Relaxed structures: In4GaAlAs6

In In4GaAlAs6, a fraction x of the As atoms was replaced by P. Every composition used one cell of 12 atoms with 6 of these sites, and the atoms and the lattice relaxed.

In4GaAlAs6 (Cm), relaxed in PBE (VASP):
{"group": "Cm", "cell": {"a": 18.634, "b": 4.267, "c": 8.534, "beta": 103.24}, "sites": [["Al", "2a", 0.5, 0.5, 0.5], ["As", "2a", 0.0746, 0, 0.2882], ["As", "2a", 0.0747, 0, 0.7865], ["As", "2a", 0.2499, 0.5, 0.1252], ["As", "2a", 0.2501, 0.5, 0.6249], ["As", "2a", 0.4247, 0, 0.9624], ["As", "2a", 0.426, 0, 0.4629], ["Ga", "2a", 0.5, 0.5, 0.9999], ["In", "2a", 0.1626, 0.5, 0.3314], ["In", "2a", 0.1628, 0.5, 0.8314], ["In", "2a", 0.3372, 0, 0.1693], ["In", "2a", 0.3373, 0, 0.6679]]}

In4GaAlAs6 (Cm), relaxed in LAK (VASP):
{"group": "Cm", "cell": {"a": 18.707, "b": 4.278, "c": 8.557, "beta": 103.23}, "sites": [["Al", "2a", 0.0001, 0, 0.4994], ["As", "2a", 0.0741, 0, 0.2871], ["As", "2a", 0.0752, 0, 0.7852], ["As", "2a", 0.2499, 0.5, 0.1269], ["As", "2a", 0.25, 0.5, 0.6249], ["As", "2a", 0.4244, 0, 0.9623], ["As", "2a", 0.4263, 0, 0.4637], ["Ga", "2a", 0.4999, 0.5, 0.9971], ["In", "2a", 0.1622, 0.5, 0.3321], ["In", "2a", 0.1636, 0.5, 0.8329], ["In", "2a", 0.3371, 0, 0.6677], ["In", "2a", 0.3371, 0, 0.1707]]}

In4GaAlAs5P (Cm), relaxed in PBE (VASP):
{"group": "Cm", "cell": {"a": 18.515, "b": 4.238, "c": 8.483, "beta": 103.25}, "sites": [["Al", "2a", 0.0007, 0, 0.4991], ["As", "2a", 0.075, 0, 0.7886], ["As", "2a", 0.0762, 0, 0.2874], ["As", "2a", 0.2499, 0.5, 0.625], ["As", "2a", 0.4233, 0, 0.9642], ["As", "2a", 0.4255, 0, 0.4596], ["Ga", "2a", 0.4993, 0.5, 0.0013], ["In", "2a", 0.1645, 0.5, 0.8379], ["In", "2a", 0.165, 0.5, 0.3269], ["In", "2a", 0.3329, 0, 0.1671], ["In", "2a", 0.3379, 0, 0.6677], ["P", "2a", 0.25, 0.5, 0.1251]]}

In4GaAlAs2P4 (Cm), relaxed in PBE (VASP):
{"group": "Cm", "cell": {"a": 18.166, "b": 4.145, "c": 8.327, "beta": 103.25}, "sites": [["Al", "2a", 0.0042, 0, 0.5021], ["As", "2a", 0.4258, 0.5, 0.2139], ["As", "2a", 0.4258, 0.5, 0.7119], ["Ga", "2a", 0.0035, 0, 0.0018], ["In", "2a", 0.1624, 0.5, 0.3314], ["In", "2a", 0.1625, 0.5, 0.831], ["In", "2a", 0.3333, 0, 0.1667], ["In", "2a", 0.3334, 0, 0.6667], ["P", "2a", 0.0759, 0.5, 0.538], ["P", "2a", 0.0768, 0.5, 0.0383], ["P", "2a", 0.2481, 0, 0.3742], ["P", "2a", 0.2482, 0, 0.874]]}

In4GaAlAs2P4 (Cm), relaxed in LAK (VASP):
{"group": "Cm", "cell": {"a": 18.236, "b": 4.154, "c": 8.339, "beta": 103.18}, "sites": [["Al", "2a", 0.0041, 0, 0.5019], ["As", "2a", 0.4258, 0.5, 0.2147], ["As", "2a", 0.4263, 0.5, 0.712], ["Ga", "2a", 0.0034, 0, 0.0026], ["In", "2a", 0.1621, 0.5, 0.8294], ["In", "2a", 0.1622, 0.5, 0.3304], ["In", "2a", 0.3335, 0, 0.1675], ["In", "2a", 0.3342, 0, 0.6679], ["P", "2a", 0.0754, 0.5, 0.5368], ["P", "2a", 0.0767, 0.5, 0.0378], ["P", "2a", 0.2481, 0, 0.3749], ["P", "2a", 0.2482, 0, 0.8739]]}

In4GaAlP6 (Cm), relaxed in PBE (VASP):
{"group": "Cm", "cell": {"a": 17.93, "b": 4.1, "c": 8.199, "beta": 103.22}, "sites": [["Al", "2a", 0.0001, 0, 0.5], ["Ga", "2a", 0.5, 0.5, 0], ["In", "2a", 0.1624, 0.5, 0.3317], ["In", "2a", 0.1625, 0.5, 0.8306], ["In", "2a", 0.3375, 0, 0.1688], ["In", "2a", 0.3377, 0, 0.6688], ["P", "2a", 0.0735, 0.5, 0.5367], ["P", "2a", 0.0746, 0.5, 0.0372], ["P", "2a", 0.2499, 0, 0.3752], ["P", "2a", 0.2501, 0, 0.8749], ["P", "2a", 0.4259, 0.5, 0.2137], ["P", "2a", 0.426, 0.5, 0.7122]]}

In4GaAlP6 (Cm), relaxed in LAK (VASP):
{"group": "Cm", "cell": {"a": 17.993, "b": 4.108, "c": 8.218, "beta": 103.17}, "sites": [["Al", "2a", 0.0002, 0, 0.5], ["Ga", "2a", 0.4997, 0.5, 0.9991], ["In", "2a", 0.1622, 0.5, 0.8302], ["In", "2a", 0.1623, 0.5, 0.3311], ["In", "2a", 0.3377, 0, 0.1696], ["In", "2a", 0.3378, 0, 0.6693], ["P", "2a", 0.0732, 0.5, 0.5365], ["P", "2a", 0.0744, 0.5, 0.037], ["P", "2a", 0.2499, 0, 0.3757], ["P", "2a", 0.2501, 0, 0.8755], ["P", "2a", 0.4262, 0.5, 0.7114], ["P", "2a", 0.4262, 0.5, 0.2146]]}
